AuCuZnAl (P4mm)

AuCuZnAl was modelled from PdCuZnAl (P4mm) by replacing Pd by Au.

How was it computed?
r2SCAN: meta-GGA DFT (our DFT code), gave the structure
PBEsol: plane-wave DFT (our DFT code), relaxed for itself

Computing times, on virtual CPUs of a shared AMD EPYC server
Method | k-points | One run
r2SCAN (our DFT code) | 13×13×7 | 52 s on 1 CPU
PBEsol (our DFT code) | 13×13×7 | 39 s on 1 CPU
MS-PBEl (VASP) | 13×13×7 | not given
SCAN (VASP) | 13×13×7 | not given
HSE06 (our DFT code) | 11×11×6 | 60 s on 4 CPUs
HISS+SOC (our DFT code) | 11×11×6 | 2.6 min on 12 CPUs
One run is the wall time to compute the 4-atom cell from scratch, at fixed geometry with those k-points, plus any analysis of its bands, orbitals and charges, which differs between methods.

A machine-learned potential finds that this structure, once disturbed, distorts and gains at least 9 meV per atom. The plasma energy is the unscreened one, from the bands' slopes on the Fermi surface, which was sampled on a fine grid of its own, and not on the k-mesh. It is not the plasmon's energy, which is shifted by transitions between bands. Among metals that have been measured, Drude fits to optical data mostly come within 10% of such values for simple and noble metals. They are up to about 40% lower for transition metals and their compounds, and lower still for strongly correlated ones. The mean over directions is a root mean square. Spin-orbit coupling can matter with Au: in tests on metals with 5d elements, it lowered the plasma energy by 5% typically and 17% at most. The product ρλ of resistivity and mean free path follows from the Fermi surface alone, which was sampled on a fine grid of its own, and not on the k-mesh. It assumes one mean free path λ for all electrons, and gives neither ρ nor λ by itself. The smaller it is, the less resistivity a thin film's or wire's surfaces add. As a guide to real films it is rough: among metals that have been measured, fits to resistivity against thickness match it for some, and are larger for most, at times tenfold. The mean over directions is a harmonic one. Spin-orbit coupling can matter with Au: in tests on W and Pt, it raised ρλ by 10 to 25%.

Where are the atoms?
Tetragonal, P4mm (No. 99), with a = 3.162 Å, c = 5.712 Å
Al 1b (1/2, 1/2, 0.252)
Cu 1a (0, 0, 0.490)
Zn 1b (1/2, 1/2, 0.716)
Au 1a (0, 0, 0.995)

What does the calculation predict?
Formation energy (eV/atom): r2SCAN gives −0.210, PBEsol gives −0.224
Volume per atom (Å³): r2SCAN gives 14.28, PBEsol gives 14.14
Drude plasma energy (mean over directions), in eV: r2SCAN gives 7.54, PBEsol gives 7.40
Resistivity times mean free path, ρλ (mean over directions), in 10⁻¹⁶ Ω m²: r2SCAN gives 10.90, PBEsol gives 10.70

It has no band gap in r2SCAN. It has none in HSE06 or HISS+SOC either.

What is known of its stability?
At 0 K, PBEsol finds no imaginary vibration at the zone centre, though the machine-learned potential PET-OMat-S finds it unstable, with imaginary vibration in a supercell of 16 atoms (down to 45i cm⁻¹).